Relaxed structures: B2NP

Biaxial strain was applied to B2NP in the (001) plane. Positive strain is tensile. Indices refer to the conventional cell of the ordered crystal (P-4m2). The atoms and the rest of the lattice relaxed, so that the only stress is the imposed one.

B2NP (P-4m2), -0.5% biaxial strain in the (001) plane, relaxed in r2SCAN (VASP):
{"group": "P-4m2", "cell": {"a": 2.889, "c": 8.183}, "sites": [["B", "1a", 0, 0, 0], ["B", "1d", 0, 0, 0.5], ["B", "2f", 0.5, 0.5, "5/24"], ["N", "2g", 0, 0.5, 0.1025], ["P", "2g", 0, 0.5, 0.6438]]}

B2NP (P-4m2), -0.5% biaxial strain in the (001) plane, relaxed in PBEsol (Quantum ESPRESSO):
{"group": "P-4m2", "cell": {"a": 2.877, "c": 8.182}, "sites": [["B", "1a", 0, 0, 0], ["B", "1d", 0, 0, 0.5], ["B", "2f", 0.5, 0.5, 0.2064], ["N", "2g", 0, 0.5, 0.102], ["P", "2g", 0, 0.5, 0.6444]]}

B2NP (P-4m2), -1% biaxial strain in the (001) plane, relaxed in r2SCAN (VASP):
{"group": "P-4m2", "cell": {"a": 2.875, "c": 8.203}, "sites": [["B", "1a", 0, 0, 0], ["B", "1d", 0, 0, 0.5], ["B", "2f", 0.5, 0.5, 0.2082], ["N", "2g", 0, 0.5, 0.1026], ["P", "2g", 0, 0.5, 0.6438]]}

B2NP (P-4m2), -1% biaxial strain in the (001) plane, relaxed in PBEsol (Quantum ESPRESSO):
{"group": "P-4m2", "cell": {"a": 2.863, "c": 8.203}, "sites": [["B", "1a", 0, 0, 0], ["B", "1d", 0, 0, 0.5], ["B", "2f", 0.5, 0.5, 0.2063], ["N", "2g", 0, 0.5, 0.1022], ["P", "2g", 0, 0.5, 0.6444]]}

B2NP (P-4m2), -1.5% biaxial strain in the (001) plane, relaxed in r2SCAN (VASP):
{"group": "P-4m2", "cell": {"a": 2.86, "c": 8.222}, "sites": [["B", "1a", 0, 0, 0], ["B", "1d", 0, 0, 0.5], ["B", "2f", 0.5, 0.5, 0.2082], ["N", "2g", 0, 0.5, 0.1027], ["P", "2g", 0, 0.5, 0.6438]]}

B2NP (P-4m2), -1.5% biaxial strain in the (001) plane, relaxed in PBEsol (Quantum ESPRESSO):
{"group": "P-4m2", "cell": {"a": 2.848, "c": 8.224}, "sites": [["B", "1a", 0, 0, 0], ["B", "1d", 0, 0, 0.5], ["B", "2f", 0.5, 0.5, 0.2063], ["N", "2g", 0, 0.5, 0.1023], ["P", "2g", 0, 0.5, 0.6444]]}

B2NP (P-4m2), -1.5% biaxial strain in the (001) plane, other dimensions held, relaxed in r2SCAN (VASP):
{"group": "P-4m2", "cell": {"a": 2.86, "c": 8.164}, "sites": [["B", "1a", 0, 0, 0], ["B", "1d", 0, 0, 0.5], ["B", "2f", 0.5, 0.5, 0.2079], ["N", "2g", 0, 0.5, 0.1025], ["P", "2g", 0, 0.5, 0.6439]]}

B2NP (P-4m2), -1.5% biaxial strain in the (001) plane, other dimensions held, relaxed in PBEsol (Quantum ESPRESSO):
{"group": "P-4m2", "cell": {"a": 2.848, "c": 8.16}, "sites": [["B", "1a", 0, 0, 0], ["B", "1d", 0, 0, 0.5], ["B", "2f", 0.5, 0.5, 0.206], ["N", "2g", 0, 0.5, 0.1021], ["P", "2g", 0, 0.5, 0.6445]]}
